Ti4PtZn (C2/m)

This crystal was built from Zr4PtZn (C2/m; itself made from CuZr2 by substitution) by replacing Zr by Ti.

The geometry is from LDA (Quantum ESPRESSO, 45 Ry cutoff) under symmetry constraints. Values from the machine-learned potential SevenNet-0 follow a separate relaxation.

Computing times, on virtual CPUs of a shared server
Method | k-points | One run
LDA (Quantum ESPRESSO) | 10×10×6 | 2.4 min on 8 CPUs
SevenNet-0 | n/a | under 1 s on 1 CPU
One run is the wall time to compute the 6-atom cell from scratch, at fixed geometry with those k-points, plus any analysis of its bands, orbitals and charges, which differs between methods.

The density of states is a broadened average over interpolated bands, and can be 20% or more from the value at the Fermi level itself.

Method | Formation energy (eV/atom) | Volume per atom (Å³) | Bulk modulus (GPa) | Density of states at E_F (states/eV per atom)
LDA | −0.452 | 15.05 | n/a | 0.87
SevenNet-0 | −0.463 | 16.22 | 133 | n/a

It has no band gap in LDA, and the states at the Fermi level are mainly Ti d.

At 0 K, SevenNet-0 finds a vibration that is very soft or unstable.

The crystal is monoclinic, C2/m (No. 12), with a = 10.123 Å, b = 3.091 Å, c = 6.041 Å, β = 107.2°. Its sites are Zn 2c (0, 0, 1/2); Ti 4i (0.3352, 0, 0.170), 4i (0.6625, 0, 0.334); Pt 2a (0, 0, 0).